Relaxed structures: Hf2Zr2C3N

In Hf2Zr2C3N, one Hf atom in 8 was replaced by Mo, Pb or Bi. All runs used one cell of 32 atoms, in which the atoms and the lattice relaxed.

Mo substituting for Hf in Hf2Zr2C3N (R-3m), 1 in 8, relaxed in r2SCAN (VASP):
{"group": "R3m", "cell": {"a": 6.555, "c": 32.115}, "sites": [["C", "3a", 0, 0, 0.2534], ["C", "3a", 0, 0, 0.5], ["C", "3a", 0, 0, 0.7466], ["C", "9b", 0.1668, 0.3336, 0.5867], ["C", "9b", 0.1668, 0.3337, 0.8334], ["C", "9b", 0.1707, 0.3413, 0.0796], ["Hf", "3a", 0, 0, 0.6238], ["Hf", "9b", 0.0046, 0.5023, 0.3744], ["Hf", "9b", 0.1678, 0.3355, 0.9585], ["Mo", "3a", 0, 0, 0.3813], ["N", "3a", 0, 0, 0.0003], ["N", "9b", 0.1695, 0.339, 0.3334], ["Zr", "3a", 0, 0, 0.1235], ["Zr", "3a", 0, 0, 0.8747], ["Zr", "9b", 0.0007, 0.5004, 0.1248], ["Zr", "9b", 0.001, 0.5005, 0.8748]]}

Mo substituting for Hf in Hf2Zr2C3N (R-3m), 1 in 8, relaxed in PBEsol (VASP):
{"group": "R3m", "cell": {"a": 6.508, "c": 31.86}, "sites": [["C", "3a", 0, 0, 0.0001], ["C", "3a", 0, 0, 0.247], ["C", "3a", 0, 0, 0.7531], ["C", "9b", 0.0004, 0.5002, 0.0001], ["C", "9b", 0.0094, 0.5047, 0.7535], ["C", "9b", 0.1667, 0.3333, 0.5803], ["Hf", "3a", 0, 0, 0.876], ["Hf", "9b", 0.0021, 0.501, 0.8746], ["Hf", "9b", 0.1687, 0.3375, 0.4591], ["Mo", "3a", 0, 0, 0.1195], ["N", "3a", 0, 0, 0.4997], ["N", "9b", 0.0032, 0.5016, 0.4997], ["Zr", "3a", 0, 0, 0.3767], ["Zr", "3a", 0, 0, 0.6251], ["Zr", "9b", 0.1669, 0.3338, 0.7086], ["Zr", "9b", 0.1672, 0.3344, 0.9584]]}

Pb substituting for Hf in Hf2Zr2C3N (R-3m), 1 in 8, relaxed in r2SCAN (VASP):
{"group": "R3m", "cell": {"a": 6.622, "c": 32.465}, "sites": [["C", "3a", 0, 0, 0.0002], ["C", "3a", 0, 0, 0.2468], ["C", "3a", 0, 0, 0.753], ["C", "9b", 0.0037, 0.5018, 0.2477], ["C", "9b", 0.167, 0.3339, 0.3329], ["C", "9b", 0.1756, 0.3512, 0.0844], ["Hf", "3a", 0, 0, 0.8765], ["Hf", "9b", 0.0002, 0.5001, 0.8759], ["Hf", "9b", 0.167, 0.334, 0.4581], ["N", "3a", 0, 0, 0.4999], ["N", "9b", 0.0242, 0.5121, 0.5032], ["Pb", "3a", 0, 0, 0.1215], ["Zr", "3a", 0, 0, 0.3735], ["Zr", "3a", 0, 0, 0.6248], ["Zr", "9b", 0.0001, 0.5001, 0.6248], ["Zr", "9b", 0.0015, 0.5008, 0.3742]]}

Pb substituting for Hf in Hf2Zr2C3N (R-3m), 1 in 8, relaxed in PBEsol (VASP):
{"group": "R3m", "cell": {"a": 6.573, "c": 32.202}, "sites": [["C", "3a", 0, 0, 0.0003], ["C", "3a", 0, 0, 0.2472], ["C", "3a", 0, 0, 0.7526], ["C", "9b", 0.0029, 0.5015, 0.248], ["C", "9b", 0.167, 0.334, 0.333], ["C", "9b", 0.1754, 0.3509, 0.0843], ["Hf", "3a", 0, 0, 0.8768], ["Hf", "9b", 0.0001, 0.5001, 0.8757], ["Hf", "9b", 0.1671, 0.3341, 0.4584], ["N", "3a", 0, 0, 0.5], ["N", "9b", 0.0218, 0.5109, 0.5029], ["Pb", "3a", 0, 0, 0.1212], ["Zr", "3a", 0, 0, 0.3736], ["Zr", "3a", 0, 0, 0.6248], ["Zr", "9b", 0.0019, 0.501, 0.3743], ["Zr", "9b", 0.1667, 0.3334, 0.958]]}

Bi substituting for Hf in Hf2Zr2C3N (R-3m), 1 in 8, relaxed in r2SCAN (VASP):
{"group": "R3m", "cell": {"a": 6.632, "c": 32.433}, "sites": [["Bi", "3a", 0, 0, 0.1217], ["C", "3a", 0, 0, 0.0001], ["C", "3a", 0, 0, 0.2466], ["C", "3a", 0, 0, 0.753], ["C", "9b", 0.004, 0.502, 0.2477], ["C", "9b", 0.1669, 0.3337, 0.3329], ["C", "9b", 0.175, 0.35, 0.0846], ["Hf", "3a", 0, 0, 0.8762], ["Hf", "9b", 0.167, 0.3341, 0.2094], ["Hf", "9b", 0.1676, 0.3352, 0.4582], ["N", "3a", 0, 0, 0.5001], ["N", "9b", 0.0256, 0.5128, 0.5028], ["Zr", "3a", 0, 0, 0.3736], ["Zr", "3a", 0, 0, 0.6248], ["Zr", "9b", 0.0003, 0.5002, 0.6248], ["Zr", "9b", 0.0019, 0.5009, 0.3742]]}

Bi substituting for Hf in Hf2Zr2C3N (R-3m), 1 in 8, relaxed in PBEsol (VASP):
{"group": "R3m", "cell": {"a": 6.584, "c": 32.185}, "sites": [["Bi", "3a", 0, 0, 0.1219], ["C", "3a", 0, 0, 0.0001], ["C", "3a", 0, 0, 0.2471], ["C", "3a", 0, 0, 0.7526], ["C", "9b", 0.0035, 0.5017, 0.248], ["C", "9b", 0.1669, 0.3338, 0.3329], ["C", "9b", 0.175, 0.35, 0.0842], ["Hf", "3a", 0, 0, 0.8765], ["Hf", "9b", 0.167, 0.334, 0.2092], ["Hf", "9b", 0.1675, 0.335, 0.4583], ["N", "3a", 0, 0, 0.5001], ["N", "9b", 0.024, 0.512, 0.5028], ["Zr", "3a", 0, 0, 0.3735], ["Zr", "3a", 0, 0, 0.6248], ["Zr", "9b", 0.0001, 0.5001, 0.6247], ["Zr", "9b", 0.0019, 0.501, 0.3743]]}
